Relaxed structures: TaNbSe2Te2

In TaNbSe2Te2, one Se atom in 8 was replaced by As, Sb or Bi. All runs used one cell of 24 atoms, in which the atoms and the lattice relaxed.

As substituting for Se in TaNbSe2Te2 (P-6m2), 1 in 8, relaxed in PBE+D3(BJ) (VASP):
{"group": "P3m1", "cell": {"a": 7.081, "c": 13.045}, "sites": [["As", "1a", 0, 0, 0.6018], ["Nb", "1c", "2/3", "1/3", 0.5011], ["Nb", "3d", 0.1807, 0.3614, 0.5011], ["Se", "1a", 0, 0, 0.3886], ["Se", "3d", 0.5017, 0.0034, 0.6295], ["Se", "3d", 0.5024, 0.0048, 0.3722], ["Ta", "1a", 0, 0, 0.0008], ["Ta", "3d", 0.0168, 0.5084, 0.9998], ["Te", "1c", "2/3", "1/3", 0.137], ["Te", "1c", "2/3", "1/3", 0.8624], ["Te", "3d", 0.1649, 0.3299, 0.853], ["Te", "3d", 0.1656, 0.3313, 0.1471]]}

Sb substituting for Se in TaNbSe2Te2 (P-6m2), 1 in 8, relaxed in PBE+D3(BJ) (VASP):
{"group": "P3m1", "cell": {"a": 7.098, "c": 13.031}, "sites": [["Nb", "1c", "2/3", "1/3", 0.4991], ["Nb", "3d", 0.1811, 0.3621, 0.4992], ["Sb", "1a", 0, 0, 0.6301], ["Se", "1a", 0, 0, 0.3928], ["Se", "3d", 0.5009, 0.0019, 0.6277], ["Se", "3d", 0.503, 0.0059, 0.3707], ["Ta", "1a", 0, 0, 0.0007], ["Ta", "3d", 0.0061, 0.5031, 0.9978], ["Te", "1c", "2/3", "1/3", 0.14], ["Te", "1c", "2/3", "1/3", 0.8569], ["Te", "3d", 0.1642, 0.3285, 0.8537], ["Te", "3d", 0.1665, 0.3331, 0.1444]]}

Bi substituting for Se in TaNbSe2Te2 (P-6m2), 1 in 8, relaxed in PBE+D3(BJ) (VASP):
{"group": "P3m1", "cell": {"a": 7.006, "c": 13.326}, "sites": [["Bi", "1a", 0, 0, 0.659], ["Nb", "1c", "2/3", "1/3", 0.4958], ["Nb", "3d", 0.1642, 0.3285, 0.4931], ["Se", "1a", 0, 0, 0.3709], ["Se", "3d", 0.0032, 0.5016, 0.3715], ["Se", "3d", 0.5001, 0.0002, 0.6193], ["Ta", "1a", 0, 0, 0.0018], ["Ta", "3d", 0.5049, 0.0098, 0.0017], ["Te", "1c", "2/3", "1/3", 0.1484], ["Te", "1c", "2/3", "1/3", 0.8542], ["Te", "3d", 0.1669, 0.3338, 0.1436], ["Te", "3d", 0.1673, 0.3345, 0.8608]]}
